InGa2AlO6 (R-3)

The starting structure is that of Al2O3 (R-3), with 1/2 of the Al replaced by Ga and 1/4 of the Al replaced by In in one ordered arrangement.

r2SCAN: meta-GGA DFT (our DFT code), gave the structure
HSE06: hybrid DFT (VASP), at the r2SCAN geometry

Computing times, on virtual CPUs of a shared AMD EPYC server
Method | k-points | One run
r2SCAN (our DFT code) | 6×6×6 | 27 s on 1 CPU
mBJ (VASP) | 6×6×6 | not given
MS-B86bl (VASP) | 6×6×6 | not given
HSE06 (VASP) | 3×3×3 | not given
HSEsol (VASP) | 3×3×3 | not given
HSE06+BSE (VASP) | 8×8×8 | not given
One run is the wall time to compute the 10-atom cell from scratch, at fixed geometry with those k-points, plus any analysis of its bands, orbitals and charges, which differs between methods. The time of a method with +BSE in its name includes its semilocal bands and screening, but not the run whose gap it borrows.

For the thermal conductivity, force constants were fitted to randomly displaced supercells, with k-meshes of their own, for the phonons' Boltzmann equation with three-phonon, four-phonon and isotope scattering. The crystal is perfect, ordered and at its 0 K volume, and conduction and scattering by electrons are left out. With r2SCAN or PBEsol, half of about 90 measured crystals came within a fifth and nine in ten within a factor of 2, not counting the softest and most anharmonic, for which no value is given. Heat that tunnels between modes is added, by Wigner's formula. Where vibrations are sensitive to thermal motion, as here, PBEsol has typically come out a sixth too low. A random alloy can conduct several times less than an ordered one, and tens of times less if its masses differ widely. A learned potential lacks long-range dipole forces, and is typically 10 to 25% from DFT.

The crystal is trigonal (R-3). Its primitive cell in POSCAR format:
InGa2AlO6
1.0
2.581 1.4902 4.5464
-2.581 1.4902 4.5464
0 -2.9803 4.5464
O Al Ga In
6 1 2 1
Direct
0.7002 0.4223 0.1159
0.5777 0.8841 0.2998
0.8841 0.2998 0.5777
0.1159 0.7002 0.4223
0.4223 0.1159 0.7002
0.2998 0.5777 0.8841
0.5 0.5 0.5
0.7022 0.7022 0.7022
0.2978 0.2978 0.2978
0 0 0

Method | Band gap (eV) | Formation energy (eV/atom) | Volume per atom (Å³) | Mean lattice thermal conductivity at 300 K (W/(m K))
r2SCAN | 3.35 | −2.227 | 10.49 | 7.50
HSE06 | 4.41 | n/a | n/a | n/a

In r2SCAN the gap is indirect; the valence edge is mainly O p; the conduction edge is mainly O s, Ga s and In s. Excitons were added by the Bethe-Salpeter equation (HSE06+BSE, in VASP), on PBEsol bands moved rigidly to the gap of HSE06. The equation's k-mesh and limited bands can put its refractive index 5% off, or 10% near the absorption edge. HSE06's gap is often 1 to 3 eV too narrow in a wide-gap crystal, and about 1 eV in a thin film, which puts the excitons too low by as much, and an index up to 15% too high. In HSE06+BSE, the mean refractive index at 589 nm is 2.00.

At 0 K, r2SCAN finds no imaginary vibration at the zone centre.